Crystal record: Sc2In2AlGaN6 (Pm)

Sc2In2AlGaN6 was modelled from ScInGaN3 (P21/m; itself made from ScN by substitution) by replacing 50% of the Ga by Al in an ordered pattern.

How was it computed?
VASP relaxed the cell in PBE, with PBE PAW potentials (N, Al, Sc_sv, Ga_d, In_d), a 520 eV cutoff, Gaussian smearing of 0.02 eV. A copy was also relaxed with the machine-learned potential MACE-MPA-0+D3(BJ).

Computing times, on virtual CPUs of a shared server
Method | k-points | One run
PBE (VASP) | 5×8×3 | 5.6 min on 1 CPU
MACE-MPA-0+D3(BJ) | n/a | under 1 s on 1 CPU
One run is the wall time to compute the 12-atom cell from scratch, at fixed geometry with those k-points, plus any analysis of its bands, orbitals and charges, which differs between methods.

In PBE, the valence edge lies off the points of symmetry and was only roughly located, which at times puts the hole mass 10% or more off.

What does the calculation predict?
Band gap (eV): PBE gives 1.58
Formation energy (eV/atom): PBE gives −0.652, MACE-MPA-0+D3(BJ) gives −0.877
Volume per atom (Å³): PBE gives 11.25, MACE-MPA-0+D3(BJ) gives 10.89
Bulk modulus (GPa): MACE-MPA-0+D3(BJ) gives 214
Harmonic-mean hole mass (m_e): PBE gives 0.67

In PBE the gap is indirect; the valence edge is mainly N p.

What is known of its stability?
At 0 K, MACE-MPA-0+D3(BJ) finds no imaginary vibration in a supercell of 48 atoms.

Where are the atoms?
The crystal is monoclinic (Pm). Its primitive cell in POSCAR format:
Sc2In2AlGaN6
1.0
5.537 0 -0.0091
0 3.1783 0
-0.0126 0 7.6746
N Sc Al Ga In
6 2 1 1 2
Direct
0.2241 0.75 0.5129
0.7805 0.25 0.4959
0.5927 0.75 0.1611
0.3958 0.25 0.8332
0.0732 0.25 0.1681
0.9302 0.75 0.8264
0.7536 0.25 0.0013
0.2458 0.75 0.9973
0.082 0.25 0.6669
0.9213 0.75 0.3343
0.5853 0.75 0.6685
0.4155 0.25 0.3342

Sc has 6 N at 2.18 to 2.36 Å; Al has 6 N at 2.12 to 2.18 Å; In has 6 N at 2.26 to 2.37 Å.